Computed properties of PdFe8 (I4/mmm)

This crystal was derived from PdNi8 (I4/mmm) by replacing Ni by Fe.

We optimised the atoms and lattice with plane-wave r2SCAN, keeping the symmetry. For comparison we relaxed it with the hybrid HSE06 and PBEsol.

Computing times, on virtual CPUs of a shared AMD EPYC server
Method | k-points | One run
r2SCAN | 9×9×9 | 2.3 min on 1 CPU
PBEsol | 9×9×9 | 74 s on 1 CPU
r2SCAN+rVV10 | 9×9×9 | 54 s on 2 CPUs
HISS | 9×9×9 | 1.7 min on 16 CPUs
HSE06 | 9×9×9 | 98 s on 16 CPUs
PBEsol+DMFT (w2dynamics) | 12×12×12 | not given
One run is the wall time to compute the 9-atom cell from scratch, at fixed geometry with those k-points, plus any analysis of its bands, orbitals and charges, which differs between methods. DMFT's k-points and times are for primitive cells, which can have fewer atoms, and one run covers its bands and all the iterations of its loop.

The cell's proportions changed by 40% as it relaxed. r2SCAN tends to overstate a metal's moments. HSE06 tends to make a metal's bands too wide and its moments too large, so a GGA is often nearer to measurement. The density of states is a broadened average over interpolated bands, and can be 20% or more from the value at the Fermi level itself. Bulk PdFe8 was computed with parallel spins. At its relaxed geometry under PBEsol, the lower of two antiparallel starts ends about 40 meV per magnetic atom higher, and no other order was tried.

The crystal is tetragonal (I4/mmm). Its primitive cell in fractional coordinates:
a, b, c = 6.326, 6.326, 6.326 Å; α, β, γ = 93°, 93°, 153.55°
Fe 0.3283 0.3283 0.6566
Fe 0.6717 0.6717 0.3434
Fe 0.3283 0.6717 0
Fe 0.6717 0.3283 0
Fe 0 0.3353 0.3353
Fe 0 0.6647 0.6647
Fe 0.3353 0 0.3353
Fe 0.6647 0 0.6647
Pd 0 0 0

Formation energy (eV/atom): r2SCAN gives −0.033, PBEsol gives 0.054
Spin moment per atom (μB): r2SCAN gives 2.48, HSE06 gives 2.63, PBEsol gives 2.24
Volume per atom (Å³): r2SCAN gives 12.19, HSE06 gives 12.66, PBEsol gives 11.63
Bulk modulus (GPa): PBEsol gives 168
Density of states at E_F (states/eV per atom): r2SCAN gives 0.52, HSE06 gives 0.44, PBEsol gives 0.91
Shear modulus (GPa): PBEsol gives 73

It has no band gap in r2SCAN, and the states at the Fermi level are mainly Fe d. It has none in HSE06 either. Dynamical mean-field theory (PBEsol+DMFT in w2dynamics; U = 6.6 eV and J = 0.82 eV on Fe d; U = 5.1 eV and J = 0.7 eV on Pd d) describes the paramagnet at 600 K. Such results depend on U and J. The paramagnet is a bad metal, in which d electrons of Fe scatter too strongly to form quasiparticles, so it has no mass enhancement. It has unscreened d moments of up to 2.2 μB.

At 0 K, r2SCAN finds no imaginary vibration at the zone centre.